Relaxed structures: NaRb2TlF6

Biaxial strain was applied to NaRb2TlF6 in the (0001) plane. Positive strain is tensile. The atoms and the rest of the lattice relaxed, so that the only stress is the imposed one.

NaRb2TlF6 (R-3), relaxed in TM (VASP):
{"group": "R-3", "cell": {"a": 6.208, "c": 15.107}, "sites": [["F", "18f", 0.0034, 0.4794, 0.7493], ["Na", "3b", 0, 0, 0.5], ["Rb", "6c", 0, 0, 0.2502], ["Tl", "3a", 0, 0, 0]]}

NaRb2TlF6 (R-3), relaxed in LDA (CP2K):
{"group": "R-3", "cell": {"a": 6.133, "c": 14.733}, "sites": [["F", "18f", 0.0028, 0.4598, 0.7498], ["Na", "3b", 0, 0, 0.5], ["Rb", "6c", 0, 0, 0.2507], ["Tl", "3a", 0, 0, 0]]}

NaRb2TlF6 (R-3), -0.75% biaxial strain in the (0001) plane, relaxed in r2SCAN (our DFT code):
{"group": "R-3", "cell": {"a": 6.183, "c": 15.289}, "sites": [["F", "18f", 0.0053, 0.5226, 0.2486], ["Na", "3a", 0, 0, 0], ["Rb", "6c", 0, 0, 0.2504], ["Tl", "3b", 0, 0, 0.5]]}

NaRb2TlF6 (R-3), -0.75% biaxial strain in the (0001) plane, relaxed in PBEsol (our DFT code):
{"group": "R-3", "cell": {"a": 6.219, "c": 15.252}, "sites": [["F", "18f", 0.0075, 0.5436, 0.2485], ["Na", "3a", 0, 0, 0], ["Rb", "6c", 0, 0, 0.2503], ["Tl", "3b", 0, 0, 0.5]]}

NaRb2TlF6 (R-3), -0.75% biaxial strain in the (0001) plane, relaxed in TM (VASP):
{"group": "R-3", "cell": {"a": 6.161, "c": 15.235}, "sites": [["F", "18f", 0.0025, 0.5175, 0.2493], ["Na", "3a", 0, 0, 0], ["Rb", "6c", 0, 0, 0.2504], ["Tl", "3b", 0, 0, 0.5]]}

NaRb2TlF6 (R-3), -0.75% biaxial strain in the (0001) plane, relaxed in LDA (CP2K):
{"group": "R-3", "cell": {"a": 6.087, "c": 14.861}, "sites": [["F", "18f", 0.0018, 0.4631, 0.7498], ["Na", "3b", 0, 0, 0.5], ["Rb", "6c", 0, 0, 0.25], ["Tl", "3a", 0, 0, 0]]}

NaRb2TlF6 (R-3), -1.5% biaxial strain in the (0001) plane, relaxed in r2SCAN (our DFT code):
{"group": "R-3", "cell": {"a": 6.136, "c": 15.411}, "sites": [["F", "18f", 0.0043, 0.4884, 0.7486], ["Na", "3b", 0, 0, 0.5], ["Rb", "6c", 0, 0, 0.2489], ["Tl", "3a", 0, 0, 0]]}

NaRb2TlF6 (R-3), -1.5% biaxial strain in the (0001) plane, relaxed in PBEsol (our DFT code):
{"group": "R-3", "cell": {"a": 6.172, "c": 15.372}, "sites": [["F", "18f", 0.0064, 0.54, 0.2484], ["Na", "3a", 0, 0, 0], ["Rb", "6c", 0, 0, 0.2508], ["Tl", "3b", 0, 0, 0.5]]}

NaRb2TlF6 (R-3), -1.5% biaxial strain in the (0001) plane, relaxed in TM (VASP):
{"group": "R-3", "cell": {"a": 6.115, "c": 15.356}, "sites": [["F", "18f", 0.0016, 0.5099, 0.2492], ["Na", "3a", 0, 0, 0], ["Rb", "6c", 0, 0, 0.2509], ["Tl", "3b", 0, 0, 0.5]]}

NaRb2TlF6 (R-3), -1.5% biaxial strain in the (0001) plane, relaxed in LDA (CP2K):
{"group": "R-3", "cell": {"a": 6.041, "c": 14.997}, "sites": [["F", "18f", 0.0009, 0.5347, 0.2498], ["Na", "3a", 0, 0, 0], ["Rb", "6c", 0, 0, 0.2506], ["Tl", "3b", 0, 0, 0.5]]}

NaRb2TlF6 (R-3), -2.25% biaxial strain in the (0001) plane, relaxed in r2SCAN (our DFT code):
{"group": "R-3", "cell": {"a": 6.089, "c": 15.536}, "sites": [["F", "18f", 0.0034, 0.5078, 0.2485], ["Na", "3a", 0, 0, 0], ["Rb", "6c", 0, 0, 0.2516], ["Tl", "3b", 0, 0, 0.5]]}

NaRb2TlF6 (R-3), -2.25% biaxial strain in the (0001) plane, relaxed in PBEsol (our DFT code):
{"group": "R-3", "cell": {"a": 6.125, "c": 15.495}, "sites": [["F", "18f", 0.0052, 0.4691, 0.7484], ["Na", "3b", 0, 0, 0.5], ["Rb", "6c", 0, 0, 0.2486], ["Tl", "3a", 0, 0, 0]]}

NaRb2TlF6 (R-3), -2.25% biaxial strain in the (0001) plane, relaxed in TM (VASP):
{"group": "R-3", "cell": {"a": 6.068, "c": 15.486}, "sites": [["F", "18f", 0.0009, 0.4987, 0.7492], ["Na", "3b", 0, 0, 0.5], ["Rb", "6c", 0, 0, 0.2485], ["Tl", "3a", 0, 0, 0]]}

NaRb2TlF6 (R-3), -2.25% biaxial strain in the (0001) plane, relaxed in LDA (CP2K):
{"group": "R-3", "cell": {"a": 5.995, "c": 15.142}, "sites": [["F", "18f", 0.0002, 0.4701, 0.7498], ["Na", "3b", 0, 0, 0.5], ["Rb", "6c", 0, 0, 0.2485], ["Tl", "3a", 0, 0, 0]]}

NaRb2TlF6 (R-3), -2.25% biaxial strain in the (0001) plane, other dimensions held, relaxed in r2SCAN (our DFT code):
{"group": "R-3", "cell": {"a": 6.089, "c": 15.177}, "sites": [["F", "18f", 0.0027, 0.5198, 0.2491], ["Na", "3a", 0, 0, 0], ["Rb", "6c", 0, 0, 0.2507], ["Tl", "3b", 0, 0, 0.5]]}

NaRb2TlF6 (R-3), -2.25% biaxial strain in the (0001) plane, other dimensions held, relaxed in PBEsol (our DFT code):
{"group": "R-3", "cell": {"a": 6.125, "c": 15.139}, "sites": [["F", "18f", 0.0046, 0.4647, 0.749], ["Na", "3b", 0, 0, 0.5], ["Rb", "6c", 0, 0, 0.2495], ["Tl", "3a", 0, 0, 0]]}

NaRb2TlF6 (R-3), -2.25% biaxial strain in the (0001) plane, other dimensions held, relaxed in TM (VASP):
{"group": "R-3", "cell": {"a": 6.068, "c": 15.106}, "sites": [["F", "18f", 0, 0.4861, 0.7498], ["Na", "3b", 0, 0, 0.5], ["Rb", "6c", 0, 0, 0.2494], ["Tl", "3a", 0, 0, 0]]}

NaRb2TlF6 (R-3), -2.25% biaxial strain in the (0001) plane, other dimensions held, relaxed in LDA (CP2K):
{"group": "R-3", "cell": {"a": 5.995, "c": 14.732}, "sites": [["F", "18f", 0.0009, 0.5358, 0.2497], ["Na", "3b", 0, 0, 0.5], ["Rb", "6c", 0, 0, 0.2499], ["Tl", "3a", 0, 0, 0]]}
